Relaxed structures: KNbO3

Shear strain was applied to KNbO3 between [001] and [100]. The strain is the decrease of the right angle between them, in hundredths of a radian. Only the atoms relaxed in the strained cells.

KNbO3 (Amm2), relaxed in vdW-DF3-opt2 (Quantum ESPRESSO):
{"group": "Amm2", "cell": {"a": 3.977, "b": 5.706, "c": 5.727}, "sites": [["K", "2a", 0, 0, 0.0042], ["Nb", "2b", 0.5, 0, 0.5173], ["O", "2a", 0, 0, 0.4835], ["O", "4e", 0.5, 0.2479, 0.736]]}

KNbO3 (Amm2), +1.12% shear strain between [001] and [100], relaxed in r2SCAN (our DFT code):
{"group": "Cm", "cell": {"a": 5.742, "b": 5.716, "c": 3.966, "beta": 90.64}, "sites": [["K", "2a", 0.0051, 0, 0.9972], ["Nb", "2a", 0.0196, 0.5, 0.4923], ["O", "2a", 0.4825, 0, 0.0037], ["O", "4b", 0.2349, 0.2535, 0.5034]]}

KNbO3 (Amm2), +1.12% shear strain between [001] and [100], relaxed in PBEsol (our DFT code):
{"group": "Cm", "cell": {"a": 5.703, "b": 5.684, "c": 3.962, "beta": 90.64}, "sites": [["K", "2a", 0.0043, 0, 0.9971], ["Nb", "2a", 0.0168, 0.5, 0.4926], ["O", "2a", 0.4836, 0, 0.0033], ["O", "4b", 0.2362, 0.2521, 0.5035]]}

KNbO3 (Amm2), +1.12% shear strain between [001] and [100], relaxed in vdW-DF3-opt2 (Quantum ESPRESSO):
{"group": "Cm", "cell": {"a": 5.729, "b": 5.708, "c": 3.976, "beta": 90.64}, "sites": [["K", "2a", 0.0042, 0, 0.9972], ["Nb", "2a", 0.0172, 0.5, 0.4923], ["O", "2a", 0.4834, 0, 0.0034], ["O", "4b", 0.2361, 0.2521, 0.5036]]}

KNbO3 (Amm2), +1.12% shear strain between [001] and [100], relaxed in r2SCAN+D3(BJ)-ATM (our DFT code):
{"group": "Cm", "cell": {"a": 5.72, "b": 5.696, "c": 3.962, "beta": 90.64}, "sites": [["K", "2a", 0.0044, 0, 0.9973], ["Nb", "2a", 0.0184, 0.5, 0.4922], ["O", "2a", 0.4831, 0, 0.0036], ["O", "4b", 0.2355, 0.2528, 0.5034]]}

KNbO3 (Amm2), +2.25% shear strain between [001] and [100], relaxed in r2SCAN (our DFT code):
{"group": "Cm", "cell": {"a": 5.742, "b": 5.716, "c": 3.966, "beta": 91.29}, "sites": [["K", "2a", 0.0052, 0, 0.9965], ["Nb", "2a", 0.0197, 0.5, 0.4906], ["O", "2a", 0.4823, 0, 0.0041], ["O", "4b", 0.2349, 0.2535, 0.5044]]}

KNbO3 (Amm2), +2.25% shear strain between [001] and [100], relaxed in PBEsol (our DFT code):
{"group": "Cm", "cell": {"a": 5.703, "b": 5.684, "c": 3.962, "beta": 91.29}, "sites": [["K", "2a", 0.0044, 0, 0.9964], ["Nb", "2a", 0.0168, 0.5, 0.4911], ["O", "2a", 0.4834, 0, 0.0036], ["O", "4b", 0.2362, 0.252, 0.5045]]}

KNbO3 (Amm2), +2.25% shear strain between [001] and [100], relaxed in vdW-DF3-opt2 (Quantum ESPRESSO):
{"group": "Cm", "cell": {"a": 5.729, "b": 5.708, "c": 3.976, "beta": 91.29}, "sites": [["K", "2a", 0.0042, 0, 0.9965], ["Nb", "2a", 0.0173, 0.5, 0.4908], ["O", "2a", 0.4833, 0, 0.0037], ["O", "4b", 0.2361, 0.252, 0.5045]]}

KNbO3 (Amm2), +2.25% shear strain between [001] and [100], relaxed in r2SCAN+D3(BJ)-ATM (our DFT code):
{"group": "Cm", "cell": {"a": 5.72, "b": 5.696, "c": 3.962, "beta": 91.29}, "sites": [["K", "2a", 0.0044, 0, 0.9966], ["Nb", "2a", 0.0184, 0.5, 0.4907], ["O", "2a", 0.4829, 0, 0.0039], ["O", "4b", 0.2356, 0.2528, 0.5044]]}

KNbO3 (Amm2), +2.25% shear strain between [001] and [100], relaxed in LDA (SIESTA):
{"group": "Cm", "cell": {"a": 5.619, "b": 5.613, "c": 3.951, "beta": 91.29}, "sites": [["K", "2a", 0.0005, 0, 0.9971], ["Nb", "2a", 0.0076, 0.5, 0.4933], ["O", "2a", 0.4883, 0, 0.0021], ["O", "4b", 0.2403, 0.2494, 0.5038]]}

KNbO3 (Amm2), +3.38% shear strain between [001] and [100], relaxed in r2SCAN (our DFT code):
{"group": "Cm", "cell": {"a": 5.743, "b": 5.716, "c": 3.966, "beta": 91.94}, "sites": [["K", "2a", 0.0053, 0, 0.9961], ["Nb", "2a", 0.0196, 0.5, 0.4897], ["O", "2a", 0.4822, 0, 0.0041], ["O", "4b", 0.235, 0.2534, 0.505]]}

KNbO3 (Amm2), +3.38% shear strain between [001] and [100], relaxed in PBEsol (our DFT code):
{"group": "Cm", "cell": {"a": 5.704, "b": 5.684, "c": 3.962, "beta": 91.94}, "sites": [["K", "2a", 0.0045, 0, 0.9958], ["Nb", "2a", 0.0168, 0.5, 0.49], ["O", "2a", 0.4833, 0, 0.0037], ["O", "4b", 0.2362, 0.252, 0.5052]]}

KNbO3 (Amm2), +3.38% shear strain between [001] and [100], relaxed in vdW-DF3-opt2 (Quantum ESPRESSO):
{"group": "Cm", "cell": {"a": 5.729, "b": 5.708, "c": 3.977, "beta": 91.94}, "sites": [["K", "2a", 0.0044, 0, 0.9959], ["Nb", "2a", 0.0173, 0.5, 0.4895], ["O", "2a", 0.4831, 0, 0.0039], ["O", "4b", 0.2361, 0.252, 0.5054]]}

KNbO3 (Amm2), +3.38% shear strain between [001] and [100], relaxed in r2SCAN+D3(BJ)-ATM (our DFT code):
{"group": "Cm", "cell": {"a": 5.72, "b": 5.696, "c": 3.962, "beta": 91.94}, "sites": [["K", "2a", 0.0045, 0, 0.9961], ["Nb", "2a", 0.0184, 0.5, 0.4894], ["O", "2a", 0.4828, 0, 0.0041], ["O", "4b", 0.2356, 0.2528, 0.5052]]}

KNbO3 (Amm2), +3.38% shear strain between [001] and [100], relaxed in LDA (SIESTA):
{"group": "Cm", "cell": {"a": 5.619, "b": 5.613, "c": 3.951, "beta": 91.94}, "sites": [["K", "2a", 0.0009, 0, 0.9968], ["Nb", "2a", 0.0085, 0.5, 0.493], ["O", "2a", 0.4878, 0, 0.0021], ["O", "4b", 0.2399, 0.2493, 0.504]]}
